Relaxed structures from a DFT study of P on Se's site in As2Se3 (C2/m)

They can include metastable forms and reference structures, such as a clean host or a free molecule. Learned potentials proposed many of the starting structures, and made any amorphous part.

A periodic cell (40 As, 1 P and 59 Se atoms, charge +1), relaxed in r2SCAN+rVV10:
100
Lattice="-13.6814 0 -0.0324 -6.0329 9.333 -9.487 -6.0329 -9.333 -9.487" pbc="T T T"
Se -13.919 0.077 -18.676
As -16.233 -0.03 -17.686
Se -11.853 1.889 -16.285
Se -11.878 -1.838 -16.235
Se -18.725 -0.015 -16.242
Se -15.436 -1.847 -15.813
Se -15.486 1.862 -15.815
P -22.549 -0.365 -15.078
As -10.806 -3.743 -14.877
As -17.688 -1.89 -14.927
As -11.223 0.06 -14.777
As -17.713 1.829 -14.846
As -10.84 3.714 -14.849
As -21.317 1.432 -13.951
As -14.119 -3.726 -13.616
As -20.502 -2.085 -13.629
As -14.132 -0.018 -13.582
As -14.157 3.693 -13.593
Se -9.269 -1.753 -13.225
Se -9.527 -5.562 -12.749
Se -16.35 -3.768 -12.676
Se -16.382 -0.044 -12.667
Se -16.402 3.719 -12.652
Se -9.437 5.584 -12.63
Se -9.557 1.848 -12.514
Se -19.925 -0.079 -12.404
Se -13.119 -5.597 -12.234
Se -13.118 -1.878 -12.228
Se -13.16 1.852 -12.208
Se -19.931 3.83 -12.183
Se -13.157 5.563 -12.246
Se -19.875 -3.886 -12.124
As -8.513 3.735 -10.914
As -8.827 -7.495 -10.85
As -15.479 -5.608 -10.842
As -15.581 -1.89 -10.797
As -15.635 1.827 -10.821
As -15.533 5.565 -10.838
As -8.691 7.429 -10.804
As -8.706 0.052 -10.697
As -8.76 -3.714 -10.589
Se -17.955 1.794 -9.859
Se -11.119 -7.477 -9.822
Se -17.91 -1.983 -9.792
Se -11.036 -0.001 -9.773
Se -11.047 3.724 -9.791
Se -17.92 5.686 -9.815
Se -11.038 7.434 -9.84
Se -17.861 -5.739 -9.728
Se -11.099 -3.702 -9.74
Se -14.639 -7.5 -9.246
Se -7.919 -5.545 -9.193
Se -14.664 -3.751 -9.182
Se -14.738 -0.02 -9.188
Se -7.794 1.812 -9.193
Se -14.739 3.702 -9.194
Se -7.809 5.639 -9.166
Se -14.677 7.452 -9.232
Se -7.855 -1.909 -9.031
As -16.979 -7.527 -8.315
As -17.014 7.406 -8.277
As -17.08 -0.007 -8.206
As -10.216 1.951 -8.217
As -17.059 3.711 -8.196
As -10.161 5.565 -8.243
As -10.3 -5.638 -8.128
As -16.976 -3.747 -8.134
As -10.204 -1.845 -8.067
Se -12.593 1.861 -6.772
Se -12.626 5.575 -6.808
Se -12.674 -5.625 -6.735
Se -5.787 -3.769 -6.732
Se -12.643 -1.848 -6.702
Se -5.82 -0.021 -6.703
Se -5.829 3.723 -6.715
Se -16.253 5.544 -6.483
Se -16.269 1.86 -6.402
Se -16.242 -5.672 -6.256
Se -9.46 -3.773 -6.277
Se -16.257 -1.882 -6.336
Se -9.38 -0.022 -6.251
Se -9.374 3.735 -6.345
As -4.805 -1.882 -5.362
As -11.615 3.744 -5.415
As -11.687 -3.739 -5.331
As -11.617 0.015 -5.327
As -4.794 1.876 -5.343
As -8.112 -1.886 -4.201
As -8.069 1.852 -4.18
As -14.805 -3.77 -4.09
As -14.9 0 -4.139
As -14.914 3.706 -4.126
Se -10.326 -1.885 -3.216
Se -3.483 -0.006 -3.201
Se -10.285 1.867 -3.222
Se -13.899 -1.796 -2.765
Se -7.074 -0.03 -2.833
Se -13.941 1.863 -2.767
As -9.503 -0.028 -1.407
Se -11.844 0.01 -0.44

A periodic cell (20 As, 1 P and 29 Se atoms, charge -1), relaxed in r2SCAN+rVV10:
50
Lattice="-0.8078 0 9.4708 6.8407 -9.333 0.0162 6.8407 9.333 0.0162" pbc="T T T"
Se 4.995 -5.56 0.336
Se 5.007 -1.836 0.42
Se 11.929 0.004 0.398
Se 5.012 1.837 0.417
Se 4.996 5.57 0.355
As 9.465 -3.748 1.286
As 9.458 3.749 1.254
As 9.62 0.007 1.425
As 2.791 -1.719 1.601
As 2.773 1.727 1.597
Se 7.114 -0.001 2.739
Se 7.077 -3.731 2.776
Se 7.078 3.739 2.761
Se 7.095 -7.447 2.851
Se 7.088 7.447 2.863
P 3.401 0.003 3.211
Se 3.48 -3.729 3.283
Se 10.308 -1.869 3.266
Se 10.302 1.87 3.26
Se 3.473 3.736 3.28
As 8.073 -1.862 4.114
As 8.062 1.869 4.099
As 8.065 -5.6 4.161
As 1.285 -0.007 4.234
As 8.067 5.599 4.16
As 4.796 -1.845 5.408
As 4.809 1.85 5.432
As 4.874 -5.56 5.461
As 11.727 -0.003 5.482
As 4.883 5.569 5.482
Se 2.556 -1.855 6.281
Se 2.564 1.857 6.297
Se 9.493 -3.717 6.357
Se 9.485 0.001 6.363
Se 9.49 3.72 6.352
Se 5.846 -7.469 6.83
Se 5.817 -3.684 6.785
Se 5.789 0 6.787
Se 5.823 3.685 6.803
Se 5.853 7.474 6.843
As 10.222 -1.859 8.235
As 10.237 1.862 8.221
As 3.268 -3.725 8.261
As 3.304 0.008 8.295
As 3.274 3.728 8.281
Se 7.823 -5.535 9.189
Se 7.892 -1.839 9.22
Se 7.895 1.835 9.215
Se 7.817 5.533 9.172
Se 1.028 0.003 9.306

A periodic cell (40 As, 1 P and 59 Se atoms, charge -1), relaxed in r2SCAN+rVV10:
100
Lattice="-13.6814 0 -0.0324 -6.0329 9.333 -9.487 -6.0329 -9.333 -9.487" pbc="T T T"
Se -13.875 0.006 -18.645
As -16.217 0.006 -17.673
Se -18.671 0.003 -16.25
Se -11.869 -1.884 -16.202
Se -11.857 1.89 -16.21
P -22.368 -0.003 -15.877
Se -15.437 -1.874 -15.828
Se -15.437 1.872 -15.828
As -10.88 -3.74 -14.869
As -17.663 -1.868 -14.885
As -17.662 1.875 -14.882
As -10.874 3.748 -14.862
As -10.813 0.002 -14.83
As -21.001 -1.852 -13.71
As -20.99 1.857 -13.697
As -14.098 -3.757 -13.592
As -14.092 -0.008 -13.607
As -14.097 3.752 -13.591
Se -16.332 -3.743 -12.685
Se -9.53 -1.856 -12.704
Se -16.332 -0.002 -12.706
Se -9.526 1.867 -12.703
Se -16.332 3.745 -12.691
Se -9.495 -5.605 -12.646
Se -9.493 5.617 -12.649
Se -19.964 -3.705 -12.3
Se -19.974 -0.002 -12.329
Se -19.955 3.707 -12.298
Se -13.092 -5.615 -12.23
Se -13.111 -1.875 -12.222
Se -13.111 1.87 -12.221
Se -13.091 5.618 -12.232
As -8.712 -7.472 -10.801
As -15.637 -5.632 -10.756
As -8.722 -3.743 -10.809
As -15.574 -1.886 -10.811
As -8.734 -0.002 -10.828
As -15.569 1.872 -10.819
As -8.722 3.74 -10.811
As -15.642 5.627 -10.767
As -8.71 7.474 -10.802
Se -17.938 5.549 -9.862
Se -11.052 -7.466 -9.819
Se -17.932 -5.558 -9.849
Se -11.065 -3.741 -9.829
Se -17.915 -1.852 -9.831
Se -11.07 -0.003 -9.842
Se -17.914 1.846 -9.836
Se -11.064 3.74 -9.837
Se -11.05 7.467 -9.823
Se -7.85 -5.566 -9.177
Se -14.725 -3.728 -9.185
Se -7.865 -1.846 -9.188
Se -14.695 0.004 -9.195
Se -7.869 1.858 -9.188
Se -14.732 3.735 -9.196
Se -7.853 5.579 -9.176
Se -14.7 -7.481 -9.117
Se -14.707 7.487 -9.116
As -17.093 -3.759 -8.264
As -17.102 3.762 -8.279
As -10.19 -5.588 -8.196
As -10.199 -1.856 -8.208
As -17.024 0.005 -8.19
As -10.203 1.87 -8.209
As -10.192 5.601 -8.199
As -16.97 -7.596 -7.997
As -16.965 7.604 -7.993
Se -12.645 -5.592 -6.771
Se -5.83 -3.721 -6.763
Se -12.663 -1.866 -6.779
Se -5.824 0.002 -6.764
Se -12.669 1.874 -6.783
Se -5.839 3.729 -6.768
Se -12.653 5.6 -6.772
Se -16.272 -5.589 -6.309
Se -9.422 -3.718 -6.333
Se -16.275 -1.862 -6.314
Se -9.44 0.003 -6.347
Se -16.278 1.865 -6.317
Se -9.428 3.72 -6.335
Se -16.274 5.592 -6.313
As -11.649 -3.721 -5.397
As -4.826 -1.859 -5.389
As -11.664 0.007 -5.413
As -4.829 1.871 -5.395
As -11.655 3.732 -5.403
As -14.914 -3.733 -4.14
As -8.084 -1.858 -4.077
As -14.929 0.001 -4.143
As -8.082 1.857 -4.076
As -14.917 3.734 -4.14
Se -10.327 -1.848 -3.166
Se -10.322 1.862 -3.161
Se -3.467 0.006 -3.136
Se -13.905 -1.86 -2.767
Se -13.908 1.866 -2.765
Se -7.071 0.001 -2.708
As -9.567 0.001 -1.248
Se -11.871 0.006 -0.265

A periodic cell (20 As, 1 P and 29 Se atoms, charge +1), relaxed in r2SCAN+rVV10:
50
Lattice="-0.8078 0 9.4708 6.8407 -9.333 0.0162 6.8407 9.333 0.0162" pbc="T T T"
Se 5.211 -1.835 0.067
Se 5.162 -5.607 0.219
Se 11.938 -0.04 0.317
Se 5.01 5.536 0.39
Se 4.77 1.748 0.556
As 2.892 -1.974 0.976
As 9.593 -0.033 1.309
As 9.666 3.679 1.272
As 9.467 -3.746 1.377
As 2.425 1.525 1.484
Se 7.066 -3.563 2.705
Se 7.135 0.079 2.706
Se 7.21 3.846 2.697
Se 7.523 7.698 2.783
Se 6.867 -7.246 3.101
Se 10.321 -1.856 3.23
P 2.585 -0.377 3.205
Se 3.354 3.695 3.177
Se 3.655 -3.724 3.315
Se 10.337 1.864 3.33
As 8.1 -1.748 4.104
As 8.055 1.95 4.063
As 8.246 5.652 4.132
As 8.022 -5.343 4.162
As 1.059 0.546 4.732
As 4.702 -5.713 5.21
As 4.746 -1.916 5.225
As 4.798 1.859 5.288
As 4.776 5.548 5.378
As 11.65 -0.075 5.456
Se 2.48 1.98 6.209
Se 2.577 -1.867 6.279
Se 9.399 3.709 6.338
Se 9.427 -3.731 6.355
Se 9.43 -0.03 6.381
Se 5.786 -3.705 6.573
Se 5.791 3.623 6.617
Se 5.736 0.096 6.705
Se 5.739 -7.478 6.774
Se 5.779 7.376 6.783
As 3.505 -3.826 7.968
As 3.44 -0.019 8.102
As 10.202 -1.888 8.171
As 10.293 1.814 8.187
As 3.255 3.737 8.47
Se 0.997 -0.172 9.116
Se 7.967 5.501 9.095
Se 7.777 -5.485 9.207
Se 7.878 -1.805 9.223
Se 7.908 1.895 9.266

A periodic cell (20 As, 1 P and 29 Se atoms, charge +1), relaxed in r2SCAN+rVV10:
50
Lattice="-0.8078 0 9.4708 6.8407 -9.333 0.0162 6.8407 9.333 0.0162" pbc="T T T"
Se 5.058 -5.644 0.235
Se 11.818 -0.061 0.399
Se 4.953 1.788 0.364
Se 4.978 5.56 0.411
As 2.839 -1.931 0.832
As 9.522 3.734 1.069
As 2.59 1.741 1.222
As 9.496 0.005 1.339
As 9.456 -3.712 1.413
Se 6.974 -3.691 2.641
Se 6.956 0.005 2.666
Se 7.074 3.76 2.68
Se 7.426 7.508 2.826
Se 7.008 -7.413 3.038
Se 10.123 -1.884 3.211
P 2.474 -0.566 3.153
Se 10.217 1.804 3.233
Se 3.365 3.758 3.176
Se 3.531 -3.899 3.358
As 7.982 1.851 4.027
As 7.998 -5.45 4.112
As 7.861 -1.832 4.053
As 8.048 5.47 4.139
As 4.038 -1.817 4.512
As 1.142 0.455 4.799
As 4.935 1.916 5.319
As 4.921 -5.745 5.39
As 4.751 5.611 5.431
As 11.652 -0.091 5.487
Se 2.567 1.958 6.123
Se 2.458 -1.924 6.258
Se 9.502 3.618 6.304
Se 9.377 -3.755 6.398
Se 9.396 -0.077 6.358
Se 5.824 -3.899 6.651
Se 5.792 0.152 6.708
Se 5.783 3.753 6.724
Se 5.736 7.396 6.84
Se 5.757 -7.611 6.883
As 3.668 -3.809 7.863
As 3.663 -0.013 7.957
As 10.097 -1.855 8.205
As 10.227 1.816 8.171
As 3.34 3.808 8.354
Se 7.895 5.55 8.99
Se 0.995 -0.11 9.094
Se 7.812 -5.721 9.226
Se 7.788 -1.856 9.171
Se 7.801 1.905 9.175
Se 4.436 -1.848 9.476

A periodic cell (20 As, 1 P and 29 Se atoms, charge +1), relaxed in HSE06:
50
Lattice="-0.8078 0 9.4708 6.8407 -9.333 0.0162 6.8407 9.333 0.0162" pbc="T T T"
Se 11.763 0.107 0.248
Se 5.129 1.811 0.223
Se 4.854 -5.552 0.33
Se 5.102 5.733 0.28
Se 4.997 -1.902 0.451
As 2.759 1.939 1.181
As 9.616 -3.76 1.317
As 2.669 -1.884 1.348
As 9.472 -0.009 1.299
As 9.404 3.685 1.428
Se 7.143 -7.463 2.657
Se 7.176 -3.746 2.661
Se 7.078 0.025 2.795
Se 7.011 3.736 2.845
Se 7.037 7.544 2.811
Se 3.354 -3.791 3.048
Se 10.227 1.95 3.104
Se 10.303 -1.806 3.276
Se 3.482 3.684 3.292
P 3.22 -0.369 3.923
As 8.079 -5.581 4.037
As 8.079 -1.868 4.05
As 8.03 5.604 4.134
As 0.884 0.101 4.194
As 8.062 1.88 4.168
As 4.491 1.401 5.002
As 5.261 -2.108 5.369
As 4.92 5.673 5.413
As 4.825 -5.599 5.502
As 11.654 0.056 5.456
Se 2.845 -1.744 5.718
Se 9.385 0.049 6.232
Se 9.401 3.842 6.21
Se 9.527 -3.75 6.308
Se 2.632 1.882 6.425
Se 5.851 -0.073 6.494
Se 5.814 3.904 6.782
Se 5.768 7.581 6.784
Se 5.711 -7.443 6.853
Se 5.86 -3.848 6.941
As 3.647 3.784 7.938
As 9.979 1.797 8.105
As 10.221 -1.912 8.23
As 3.4 0.094 8.207
As 3.314 -3.693 8.416
Se 1.102 0.116 9.109
Se 7.737 1.726 9.167
Se 7.805 5.818 9.246
Se 7.907 -5.624 9.303
Se 7.877 -1.992 9.269

A periodic cell (20 As, 1 P and 29 Se atoms, charge +1), relaxed in DD-RSH-CAM:
50
Lattice="-0.8078 0 9.4708 6.8407 -9.333 0.0162 6.8407 9.333 0.0162" pbc="T T T"
Se 11.782 0.104 0.239
Se 5.117 1.798 0.232
Se 4.879 -5.551 0.314
Se 5.112 5.725 0.26
Se 5.012 -1.896 0.457
As 2.734 1.922 1.172
As 9.636 -3.735 1.313
As 9.488 0.009 1.32
As 2.668 -1.883 1.379
As 9.39 3.702 1.425
Se 7.122 -7.45 2.645
Se 7.184 -3.748 2.668
Se 7.096 0.024 2.802
Se 7.043 3.736 2.825
Se 7.039 7.523 2.786
Se 3.371 -3.782 3.069
Se 10.254 1.947 3.134
Se 10.324 -1.819 3.249
Se 3.485 3.655 3.308
P 3.207 -0.324 3.897
As 8.073 -5.585 4.057
As 8.093 -1.87 4.067
As 8.038 5.605 4.142
As 0.866 0.095 4.183
As 8.081 1.876 4.181
As 4.471 1.464 5.01
As 5.276 -2.048 5.357
As 11.642 0.045 5.441
As 4.905 5.627 5.406
As 4.824 -5.587 5.492
Se 2.84 -1.737 5.682
Se 9.369 0.037 6.231
Se 9.399 3.847 6.225
Se 9.503 -3.762 6.305
Se 2.594 1.871 6.427
Se 5.84 -0.042 6.542
Se 5.699 -7.445 6.849
Se 5.795 3.856 6.764
Se 5.759 7.561 6.778
Se 5.862 -3.818 6.932
As 3.607 3.754 7.965
As 10.003 1.824 8.122
As 10.225 -1.897 8.194
As 3.409 0.06 8.208
As 3.324 -3.697 8.403
Se 1.083 0.085 9.117
Se 7.737 1.757 9.184
Se 7.915 -5.632 9.273
Se 7.887 -1.978 9.279
Se 7.807 5.782 9.27

A periodic cell (20 As, 1 P and 29 Se atoms, charge -1), relaxed in DD-RSH-CAM:
50
Lattice="-0.8078 0 9.4708 6.8407 -9.333 0.0162 6.8407 9.333 0.0162" pbc="T T T"
Se 5.12 -1.886 0.176
Se 5.116 1.853 0.181
Se 4.95 -5.622 0.365
Se 4.948 5.587 0.366
Se 11.736 -0.019 0.479
As 2.774 -1.888 1.206
As 2.774 1.857 1.208
As 9.452 -3.822 1.279
As 9.458 3.786 1.281
As 9.508 -0.016 1.506
Se 7.204 -7.566 2.842
Se 7.035 -3.784 2.807
Se 7.037 3.747 2.807
Se 7.208 7.527 2.84
Se 6.948 -0.018 2.897
Se 10.187 -1.849 3.248
Se 10.189 1.812 3.249
Se 3.463 -3.8 3.29
Se 3.461 3.761 3.289
P 3.504 -0.018 3.49
As 8.063 -5.639 4.134
As 8.066 5.601 4.134
As 7.984 -1.922 4.166
As 7.986 1.887 4.166
As 1.278 -0.018 4.308
As 4.476 -1.673 4.947
As 4.474 1.637 4.943
As 4.892 -5.681 5.524
As 11.59 -0.019 5.518
As 4.895 5.645 5.527
Se 9.468 -3.689 6.322
Se 2.514 -1.926 6.296
Se 2.513 1.891 6.293
Se 9.467 3.651 6.324
Se 9.34 -0.018 6.403
Se 5.608 -0.018 6.531
Se 5.753 -7.577 6.875
Se 5.742 -3.893 6.904
Se 5.744 3.858 6.908
Se 5.755 7.542 6.876
As 3.452 -0.018 7.977
As 3.568 -3.766 8.099
As 3.568 3.733 8.1
As 10.099 -1.889 8.256
As 10.099 1.851 8.259
Se 7.807 -1.965 9.225
Se 1.067 -0.02 9.218
Se 7.807 1.927 9.226
Se 7.804 -5.732 9.318
Se 7.807 5.693 9.318

A periodic cell (20 As and 30 Se atoms), relaxed in HSE06:
50
Lattice="-0.8078 0 9.4708 6.8407 -9.333 0.0162 6.8407 9.333 0.0162" pbc="T T T"
Se 5.023 -5.605 0.278
Se 5.019 -1.86 0.266
Se 11.849 0.001 0.3
Se 5.018 1.864 0.267
Se 5.022 5.608 0.279
As 9.585 -3.721 1.327
As 2.727 -1.88 1.284
As 9.543 0.003 1.275
As 2.727 1.885 1.285
As 9.588 3.726 1.327
Se 7.125 -7.459 2.714
Se 7.109 -3.731 2.708
Se 7.1 0.001 2.707
Se 7.11 3.732 2.707
Se 7.125 7.459 2.712
Se 3.466 -3.75 3.179
Se 10.296 -1.871 3.203
Se 3.472 -0.001 3.223
Se 10.298 1.869 3.202
Se 3.464 3.749 3.177
As 8.066 -1.864 4.047
As 1.245 0 4.046
As 8.067 1.865 4.046
As 8.076 -5.594 4.053
As 8.077 5.594 4.052
As 4.825 -5.603 5.416
As 4.79 -1.868 5.386
As 4.79 1.869 5.386
As 4.824 5.603 5.417
As 11.694 0 5.452
Se 9.442 -3.734 6.3
Se 2.583 -1.875 6.281
Se 9.461 0.001 6.271
Se 2.581 1.877 6.28
Se 9.444 3.735 6.301
Se 5.777 -3.725 6.742
Se 5.785 0.001 6.706
Se 5.776 3.725 6.743
Se 5.81 -7.454 6.768
Se 5.809 7.453 6.768
As 3.343 -3.73 8.132
As 3.341 3.727 8.133
As 10.194 -1.867 8.174
As 3.36 -0.002 8.177
As 10.195 1.864 8.172
Se 7.902 -5.621 9.197
Se 7.896 -1.866 9.184
Se 1.062 -0.002 9.187
Se 7.897 1.865 9.183
Se 7.904 5.618 9.196

A periodic cell (20 As, 1 P and 29 Se atoms, charge -1), relaxed in HSE06:
50
Lattice="-0.8078 0 9.4708 6.8407 -9.333 0.0162 6.8407 9.333 0.0162" pbc="T T T"
Se 5.154 -1.89 0.166
Se 5.152 1.858 0.169
Se 4.95 -5.586 0.378
Se 4.948 5.551 0.378
Se 11.706 -0.019 0.557
As 9.444 -3.867 1.204
As 2.806 -1.848 1.155
As 2.803 1.814 1.16
As 9.446 3.834 1.2
As 9.544 -0.018 1.612
Se 7.191 -7.554 2.846
Se 6.999 -3.796 2.824
Se 6.998 3.761 2.82
Se 7.193 7.517 2.845
Se 6.879 -0.017 2.954
Se 10.136 -1.834 3.262
Se 10.136 1.799 3.262
Se 3.434 -3.794 3.37
P 3.463 -0.02 3.45
Se 3.435 3.757 3.367
As 8.026 -5.647 4.153
As 7.926 -1.937 4.176
As 7.925 1.903 4.174
As 8.022 5.609 4.152
As 1.248 -0.018 4.291
As 4.43 -1.711 4.838
As 4.431 1.671 4.841
As 4.936 -5.71 5.546
As 4.935 5.67 5.546
As 11.61 -0.018 5.572
Se 9.515 -3.645 6.323
Se 2.547 -1.916 6.277
Se 2.546 1.878 6.276
Se 9.516 3.61 6.326
Se 5.599 -0.017 6.505
Se 9.346 -0.018 6.478
Se 5.783 -7.595 6.907
Se 5.783 -3.926 6.92
Se 5.782 3.889 6.922
Se 5.777 7.557 6.907
As 3.543 -0.02 7.838
As 3.644 -3.758 8.123
As 3.643 3.721 8.126
As 10.068 -1.895 8.256
As 10.07 1.859 8.254
Se 7.799 -2.046 9.191
Se 7.801 2.011 9.188
Se 7.825 -5.772 9.281
Se 1.037 -0.019 9.257
Se 7.827 5.736 9.277

A periodic cell (20 As, 1 P and 29 Se atoms, charge -1), relaxed in DD-RSH-CAM:
50
Lattice="-0.8078 0 9.4708 6.8407 -9.333 0.0162 6.8407 9.333 0.0162" pbc="T T T"
Se 5.16 -1.893 0.169
Se 5.16 1.861 0.17
Se 4.949 -5.598 0.378
Se 4.952 5.564 0.379
Se 11.704 -0.019 0.548
As 9.432 -3.857 1.215
As 2.797 -1.845 1.165
As 2.795 1.811 1.167
As 9.43 3.824 1.213
As 9.524 -0.019 1.61
Se 7.198 -7.56 2.845
Se 7.004 -3.797 2.826
Se 7.006 3.762 2.823
Se 7.195 7.522 2.844
Se 6.889 -0.019 2.96
Se 10.154 -1.836 3.263
Se 10.152 1.801 3.263
Se 3.452 -3.795 3.355
P 3.476 -0.018 3.439
Se 3.453 3.756 3.353
As 8.038 -5.65 4.151
As 7.943 -1.944 4.19
As 7.941 1.907 4.189
As 8.035 5.614 4.152
As 1.262 -0.02 4.308
As 4.452 -1.704 4.842
As 4.453 1.667 4.843
As 4.925 -5.694 5.54
As 11.593 -0.017 5.549
As 4.93 5.657 5.544
Se 9.499 -3.657 6.314
Se 2.546 -1.915 6.263
Se 2.546 1.878 6.261
Se 9.496 3.622 6.319
Se 5.615 -0.018 6.514
Se 9.325 -0.019 6.463
Se 5.756 -7.595 6.9
Se 5.791 -3.913 6.915
Se 5.797 3.875 6.918
Se 5.756 7.56 6.902
As 3.534 -0.018 7.838
As 3.641 -3.763 8.135
As 3.646 3.729 8.136
As 10.06 -1.888 8.258
As 10.059 1.851 8.258
Se 7.784 -2.028 9.203
Se 1.031 -0.019 9.241
Se 7.784 1.99 9.203
Se 7.82 -5.766 9.284
Se 7.819 5.73 9.282
